Relaxed structures: Cu

In pure Cu, a fraction x of the Cu atoms was replaced by Al. Every composition used one cell of 4 atoms, and the atoms and the lattice relaxed.

AlCu3 (Pm-3m), relaxed in PBE (VASP):
{"group": "Pm-3m", "cell": {"a": 3.691}, "sites": [["Al", "1a", 0, 0, 0], ["Cu", "3c", 0, 0.5, 0.5]]}
